Computed properties of Cu9Sn2Rh (Immm)

Cu9Sn2Rh was derived from Cu3Al (I4/mmm) by replacing Al by Sn, then replacing 33.3% of the Sn by Rh in an ordered pattern.

How was it computed?
The geometry is from r2SCAN (our DFT code, 500 eV cutoff) under symmetry constraints. Values from the hybrid HSE06 (our DFT code), PBEsol (our DFT code) and SG4 (VASP) follow a separate relaxation.

Computing times, on virtual CPUs of a shared AMD EPYC server
Method | k-points | One run
r2SCAN (our DFT code) | 8×8×8 | 3 min on 2 CPUs
PBEsol (our DFT code) | 8×8×8 | 1.8 min on 1 CPU
SG4 (VASP) | 8×8×8 | not given
r2SCAN+rVV10 (our DFT code) | 8×8×8 | 70 s on 2 CPUs
HSE06 (our DFT code) | 8×8×8 | 91 s on 16 CPUs
One run is the wall time to compute the 12-atom cell from scratch, at fixed geometry with those k-points, plus any analysis of its bands, orbitals and charges, which differs between methods.

HSE06 tends to make a metal's bands too wide and its moments too large, so a GGA is often nearer to measurement. SG4 is a GGA for solids, built on the semiclassical atom's expansion to fourth order. The density of states is a broadened average over interpolated bands, and can be 20% or more from the value at the Fermi level itself.

Where are the atoms?
The crystal is orthorhombic, Immm (No. 71), with a = 3.816 Å, b = 7.533 Å, c = 11.178 Å. Its sites are Rh 2d (0, 1/2, 0); Sn 4j (1/2, 0, 0.1745); Cu 2a (0, 0, 0), 4i (0, 0, 0.3424), 4h (0, 0.245, 1/2), 8l (0, 0.251, 0.1582).

What does the calculation predict?
Property | r2SCAN | HSE06 | PBEsol | SG4
Formation energy (eV/atom) | 0.047 | −0.012 | 0.019 | −0.012
Volume per atom (Å³) | 13.39 | 13.77 | 13.20 | 13.24
Bulk modulus (GPa) | n/a | n/a | 145 | n/a
Density of states within 0.4 eV of E_F (states/eV per atom) | 0.41 | 0.31 | 0.43 | 0.44
Shear modulus (GPa) | n/a | n/a | 40 | n/a
Debye temperature from elasticity (K) | n/a | n/a | 289 | n/a

It has no band gap in r2SCAN. It has none in HSE06 either. The machine-learned potential SevenNet-0 has no result, as it relaxes the crystal to another structure.

What is known of its stability?
At 0 K, r2SCAN finds no imaginary vibration at the zone centre. In r2SCAN it is unstable against its elements.